Hexagonal Tm2NiSi3 from first principles

The starting structure is that of Y2PdSi3 (P63/mmc), with Y replaced by Tm, and Pd replaced by Ni.

Method
VASP relaxed the atoms and the lattice in PBE, with PBE PAW potentials (Si, Ni_pv, Tm_3), a 520 eV cutoff, Gaussian smearing of 0.1 eV and 4×4×4 k-points along the computed cell's own vectors. The spins are collinear and spin–orbit coupling is left out, so no moment has an orbital part. An atom's moment is the part within a sphere round it, so the atoms' moments needn't add up to the cell's.

Computing times, on virtual CPUs of a shared server
Method | k-points | Work | Runs | Total CPU time
PBE (VASP) | 4×4×4 | 1 cell of 24 atoms, relaxed | 4 | 2 h
A total includes any relaxation, mostly from another method's geometry, and further runs for band edges, spin states, other properties or references, whose cells and meshes can differ.

The 4f electrons of Tm are frozen in the core, as in Tm³⁺, so no computed moment includes theirs. By Hund's rules the free ion has 7 μB, from spin and orbit together, and a crystal's field can lower that. The PBE formation energy is against the pure elements, each relaxed by the same method, and has no fitted corrections. In a test on known compounds, such values lay typically 0.05 eV per atom from measured enthalpies, and over 0.18 in one case of ten. It doesn't show whether the crystal is stable against other compounds.

Structure
The crystal is hexagonal, P6/mmm (No. 191), with a = 7.895 Å, c = 3.973 Å. These and the sites are of the conventional cell, and the computed one has 24 atoms.

Element | Site | Position | Spin moment in PBE, without the 4f electrons of Tm (μB)
Si | 6l | 0.1710, 0.3420, 0 | 0.00
Ni | 2c | 1/3, 2/3, 0 | 0.00
Tm | 3g | 0, 1/2, 1/2 | 0.00
Tm | 1b | 0, 0, 1/2 | 0.00

Results
Property | Method and value
Net spin moment of the 24-atom cell, without the 4f electrons of Tm | PBE gives 0.00 μB
Formation energy | PBE gives −0.825 eV/atom
Volume | PBE gives 17.87 Å³ per atom

In PBE the state given has no atom with a moment of 0.1 μB or more, and no gap or one of under 0.1 eV. Its spins started with sizes of 1.5 μB on Ni. The crystal was first relaxed from a start with parallel spins, and two other patterns of signs were then tried at that geometry. Both ended with much the same moments as the first. An order that wasn't tried may lie lower. The relaxation kept the symmetry of the atoms and their starting spins. Any distortions of under 0.02 Å were then averaged out. The crystal started in the space group P63/mmc and ended in P6/mmm.